Relaxed structures: MgSnN2

Films of MgSnN2 with (11-20) faces were cut to different thicknesses. Each has the bulk's composition, and bare surfaces. Indices refer to the conventional cell of the ordered crystal (R3m). On the cubic axes of the simpler crystal in which Mg and Sn aren't told apart, (11-20) is of the type {110}. The in-plane lattice was held at the bulk's, and all atoms relaxed.

The (11-20) surface of MgSnN2 (R3m), 3.4 Å film, relaxed in PBEsol (GPAW):
8
Lattice="5.9341 -0.0005 0 -1.9508 5.5615 0 0 0 14.7025" pbc="T T F"
N 4.869 0.753 6.433
N 0.831 3.576 6.648
Sn 1.191 5.525 6.793
Mg -0.896 2.659 6.876
Mg -1.872 5.44 7.826
Sn 2.166 2.744 7.909
N 1.807 0.795 8.055
N 3.894 3.534 8.27

The (11-20) surface of MgSnN2 (R3m), 5.1 Å film, relaxed in PBEsol (GPAW):
12
Lattice="5.9341 -0.0005 0 -1.9508 5.5615 0 0 0 16.405" pbc="T T F"
N 4.901 0.773 6.433
N 0.918 3.479 6.525
Sn 1.237 5.447 6.595
Mg -0.966 2.761 6.669
Mg 5.878 0.016 8.202
N 1.935 0.703 8.202
Sn 2.002 2.799 8.202
N 3.875 3.536 8.202
Mg -0.966 2.761 9.736
Sn 1.237 5.447 9.81
N 0.918 3.479 9.88
N 4.901 0.773 9.972

The (11-20) surface of MgSnN2 (R3m), 6.8 Å film, relaxed in PBEsol (GPAW):
16
Lattice="5.9341 -0.0005 0 -1.9508 5.5615 0 0 0 18.1074" pbc="T T F"
N 4.922 0.75 6.398
N 0.906 3.5 6.595
Sn 1.245 5.471 6.641
Mg -0.945 2.723 6.719
Mg 5.864 0.005 8.161
N 1.931 0.698 8.165
Sn 2.041 2.801 8.158
N 3.911 3.515 8.228
Sn 3.017 0.02 9.949
N 4.887 0.734 9.879
Mg 4.889 2.786 9.946
N 0.955 3.479 9.942
Mg -1.92 5.504 11.389
N 1.881 0.719 11.513
Sn 2.221 2.691 11.467
N 3.946 3.531 11.709
